Relaxed structures: NbN

The outermost plane of Nb on both faces of a (10-10) film of NbN was replaced by Zr, In or Ta. The film has 16 atoms in its cell. They relaxed, at the in-plane lattice that an earlier step gave it.

A (10-10) film of NbN, about 10 Å thick, with Zr for the outermost Nb, relaxed in PBEsol (Quantum ESPRESSO):
16
Lattice="2.9576 0 0 0 5.5037 0 0 0 22.0081" pbc="T T F"
Zr 0 1.376 6.406
N 1.479 2.766 7.156
N 1.479 5.49 7.156
Nb 0 4.128 7.949
Nb 1.479 1.376 8.929
N 0 2.759 9.726
N 0 5.497 9.726
Nb 1.479 4.128 10.53
Nb 0 1.376 11.478
N 1.479 0.007 12.282
N 1.479 2.745 12.282
Nb 0 4.128 13.079
Nb 1.479 1.376 14.059
N 0 0.014 14.852
N 0 2.738 14.852
Zr 1.479 4.128 15.603

A (10-10) film of NbN, about 10 Å thick, with In for the outermost Nb, relaxed in PBEsol (Quantum ESPRESSO):
16
Lattice="2.9576 0 0 0 5.5037 0 0 0 22.0081" pbc="T T F"
In 0 1.376 5.728
N 1.479 2.789 7.316
N 1.479 5.467 7.316
Nb 0 4.128 7.997
Nb 1.479 1.376 8.794
N 0 0.001 9.733
N 0 2.751 9.733
Nb 1.479 4.128 10.588
Nb 0 1.376 11.42
N 1.479 2.753 12.275
N 1.479 5.502 12.275
Nb 0 4.128 13.214
Nb 1.479 1.376 14.011
N 0 0.037 14.692
N 0 2.715 14.692
In 1.479 4.128 16.28
